Relaxed structures: HfGeO4

In HfGeO4, one Ge atom in 4 was replaced by Mn, Cu or Au. All runs used one cell of 24 atoms, in which the atoms and the lattice relaxed.

Mn substituting for Ge in HfGeO4 (I41/a), 1 in 4, spin-polarized, relaxed in HSE06:
24
Lattice="2.4015 2.3424 -5.2271 2.4015 2.3424 5.2271 5.0313 -4.9122 0" pbc="T T T"
Ge 4.914 -0.113 -5.173
O 6.208 -1.002 -4.361
O 3.695 0.869 -4.308
Hf 7.373 -0.172 -2.578
Hf 2.456 -0.058 -2.562
O 4.092 1.08 -1.797
O 5.762 -1.269 -1.746
O 3.302 -1.166 -0.856
O 1.61 1.05 -0.856
O 8.227 -1.292 -0.821
O 6.519 0.948 -0.821
Hf 4.943 -0.141 -0.02
Ge 2.399 2.339 0.054
O 6.137 -1.685 0.866
O 3.618 1.357 0.919
O 8.702 -1.084 1.746
O 6.044 0.74 1.746
O 3.924 -0.973 1.777
O 0.987 0.856 1.777
Mn 2.456 -0.058 2.312
Ge 7.373 -0.172 2.512
O 3.221 1.146 3.43
O 6.582 -1.417 3.481
Hf 7.401 -2.545 5.207

Mn substituting for Ge in HfGeO4 (I41/a), 1 in 4, spin-polarized, relaxed in PBEsol:
24
Lattice="2.3936 2.326 -5.204 2.3936 2.326 5.204 5.0621 -4.9265 0" pbc="T T T"
Ge 4.922 -0.142 -5.125
O 6.221 -1.06 -4.32
O 3.701 0.876 -4.271
Hf 7.384 -0.207 -2.561
Hf 2.46 -0.07 -2.54
O 4.092 1.057 -1.775
O 5.777 -1.296 -1.729
O 3.314 -1.185 -0.863
O 1.606 1.045 -0.863
O 8.247 -1.326 -0.832
O 6.522 0.911 -0.832
Hf 4.941 -0.161 -0.034
Ge 7.453 -2.599 0.079
O 6.154 -1.68 0.884
O 3.612 1.31 0.933
O 8.729 -1.151 1.721
O 6.039 0.736 1.721
O 3.928 -1.006 1.756
O 0.992 0.866 1.756
Mn 2.46 -0.07 2.285
Ge 7.384 -0.207 2.465
O 3.221 1.129 3.429
O 6.598 -1.444 3.475
Hf 7.434 -2.579 5.17

Mn substituting for Ge in HfGeO4 (I41/a), 1 in 4, spin-polarized, relaxed in r2SCAN:
24
Lattice="2.403 2.3431 -5.2306 2.403 2.3431 5.2306 5.0372 -4.9164 0" pbc="T T T"
Ge 4.917 -0.114 -5.177
O 6.214 -1.007 -4.365
O 3.698 0.873 -4.309
Hf 7.38 -0.174 -2.58
Hf 2.458 -0.059 -2.561
O 4.091 1.076 -1.791
O 5.769 -1.27 -1.749
O 3.307 -1.169 -0.856
O 1.609 1.051 -0.856
O 8.237 -1.295 -0.824
O 6.522 0.947 -0.824
Hf 4.947 -0.142 -0.023
Ge 2.402 2.339 0.054
O 6.143 -1.684 0.865
O 3.621 1.352 0.922
O 8.714 -1.09 1.748
O 6.045 0.742 1.748
O 3.932 -0.978 1.777
O 0.984 0.86 1.777
Mn 2.458 -0.059 2.312
Ge 7.38 -0.174 2.51
O 3.228 1.149 3.439
O 6.587 -1.421 3.482
Hf 7.409 -2.549 5.208

Cu substituting for Ge in HfGeO4 (I41/a), 1 in 4, spin-polarized, relaxed in HSE06:
24
Lattice="2.453 2.4873 -5.2248 2.453 2.4873 5.2248 4.7674 -4.8358 0" pbc="T T T"
O 6.13 -0.732 -4.356
O 3.513 0.878 -4.441
Ge 4.802 -2.383 -2.559
Hf 7.255 0.104 -2.608
Cu 4.871 2.522 -2.246
O 3.98 1.049 -1.83
O 5.692 -1.085 -1.727
O 3.249 -1.119 -0.862
O 8.139 -1.086 -0.892
O 1.587 1.188 -0.862
O 6.371 1.294 -0.892
Ge 7.213 -2.353 -0.026
Hf 0.034 0.016 0.007
Hf 4.803 0.054 0.007
O 3.776 1.679 0.784
O 5.927 -1.547 0.869
O 8.512 -0.705 1.725
O 5.998 0.913 1.725
O 3.692 -0.792 1.782
O 1.145 0.861 1.782
Hf 4.871 2.522 2.53
O 3.309 1.508 3.395
O 6.365 -1.194 3.498
Ge 4.844 0.074 5.198

Cu substituting for Ge in HfGeO4 (I41/a), 1 in 4, spin-polarized, relaxed in PBEsol:
24
Lattice="2.4589 2.5 -5.2001 2.4589 2.5 5.2001 4.7494 -4.8315 0" pbc="T T T"
O 3.515 0.897 -4.399
O 6.113 -0.725 -4.327
Ge 4.791 -2.374 -2.526
Cu 4.876 2.542 -2.241
O 3.958 1.066 -1.79
O 5.704 -1.065 -1.702
O 3.256 -1.116 -0.883
O 8.161 -1.06 -0.903
O 1.577 1.2 -0.883
O 6.339 1.313 -0.903
Hf 0.046 0.03 0.031
Hf 4.788 0.054 0.031
Ge 2.46 2.499 -0.046
O 3.777 1.687 0.801
O 5.929 -1.523 0.873
O 8.499 -0.69 1.702
O 6.002 0.943 1.702
O 3.704 -0.784 1.754
O 1.13 0.869 1.754
Hf 4.876 2.542 2.518
Hf 4.791 -2.374 2.575
O 3.335 1.518 3.41
O 6.337 -1.182 3.498
Ge 4.833 0.085 5.154

Cu substituting for Ge in HfGeO4 (I41/a), 1 in 4, spin-polarized, relaxed in r2SCAN:
24
Lattice="2.455 2.496 -5.2251 2.455 2.496 5.2251 4.7569 -4.8385 0" pbc="T T T"
O 6.116 -0.729 -4.36
O 3.516 0.888 -4.432
Ge 4.795 -2.381 -2.551
Cu 4.872 2.534 -2.261
O 3.964 1.058 -1.814
O 5.691 -1.076 -1.726
O 3.245 -1.12 -0.869
O 8.149 -1.076 -0.894
O 1.588 1.197 -0.869
O 6.352 1.307 -0.894
Hf 0.045 0.028 0.023
Hf 4.789 0.048 0.023
Ge 2.454 2.494 -0.036
O 3.772 1.685 0.793
O 5.929 -1.537 0.865
O 8.502 -0.697 1.723
O 5.999 0.927 1.723
O 3.7 -0.785 1.778
O 1.134 0.862 1.778
Hf 4.872 2.534 2.527
Hf 4.795 -2.381 2.599
O 3.324 1.515 3.411
O 6.355 -1.19 3.499
Ge 4.834 0.078 5.189

Au substituting for Ge in HfGeO4 (I41/a), 1 in 4, spin-polarized, relaxed in HSE06:
24
Lattice="2.3772 2.6062 -5.2341 2.5445 2.4735 5.249 4.7797 -4.9369 0.14" pbc="T T T"
O 3.427 0.963 -4.47
O 6.046 -0.672 -4.243
Ge 4.721 -2.369 -2.455
Hf 7.165 0.187 -2.529
Au 4.803 2.644 -2.117
O 4.018 0.896 -1.805
O 5.703 -1.119 -1.623
O 1.592 1.267 -0.89
O 8.232 -1.267 -0.813
O 3.239 -1.187 -0.761
O 6.424 1.2 -0.718
Ge 2.45 2.488 0.029
Hf 4.838 -4.863 0.15
Hf 4.787 -0.012 0.101
O 3.79 1.677 0.811
O 5.97 -1.549 0.987
O 1.089 0.956 1.67
O 8.528 -0.718 1.83
O 6.012 0.93 1.847
O 3.778 -0.789 1.934
Hf 4.919 2.606 2.535
O 3.334 1.713 3.414
O 6.393 -1.224 3.637
Ge 4.952 -0.045 5.281

Au substituting for Ge in HfGeO4 (I41/a), 1 in 4, spin-polarized, relaxed in PBEsol:
24
Lattice="2.39 2.6017 -5.2076 2.5412 2.4894 5.2248 4.7718 -4.9313 0.1226" pbc="T T T"
O 3.435 0.968 -4.444
O 6.045 -0.68 -4.217
Hf 7.182 0.17 -2.533
Ge 4.723 -2.37 -2.441
Au 4.827 2.643 -2.105
O 4.029 0.887 -1.793
O 5.723 -1.115 -1.607
O 1.584 1.27 -0.907
O 3.244 -1.167 -0.795
O 8.232 -1.23 -0.825
O 6.398 1.221 -0.74
Ge 2.447 2.496 0.028
Hf 4.83 -4.853 0.144
Hf 4.787 0.001 0.1
O 3.799 1.681 0.813
O 5.962 -1.53 0.991
O 1.095 0.961 1.649
O 8.525 -0.712 1.799
O 6.011 0.947 1.813
O 3.783 -0.799 1.896
Hf 4.926 2.617 2.524
O 3.331 1.738 3.4
O 6.362 -1.206 3.637
Ge 4.946 -0.02 5.233

Au substituting for Ge in HfGeO4 (I41/a), 1 in 4, spin-polarized, relaxed in r2SCAN:
24
Lattice="2.3882 2.6031 -5.2359 2.5384 2.4795 5.2471 4.7876 -4.9429 0.1278" pbc="T T T"
O 3.436 0.965 -4.47
O 6.054 -0.682 -4.254
Ge 4.734 -2.379 -2.466
Hf 7.187 0.168 -2.54
Au 4.821 2.636 -2.121
O 4.031 0.877 -1.809
O 5.716 -1.125 -1.633
O 1.597 1.27 -0.895
O 8.238 -1.253 -0.821
O 3.242 -1.184 -0.77
O 6.422 1.21 -0.733
Ge 2.453 2.495 0.028
Hf 4.847 -4.86 0.141
Hf 4.793 -0.014 0.094
O 3.794 1.674 0.807
O 5.977 -1.55 0.977
O 1.083 0.956 1.668
O 8.536 -0.724 1.814
O 6.015 0.93 1.835
O 3.789 -0.805 1.915
Hf 4.922 2.607 2.53
O 3.336 1.725 3.414
O 6.395 -1.228 3.626
Ge 4.943 -0.033 5.276
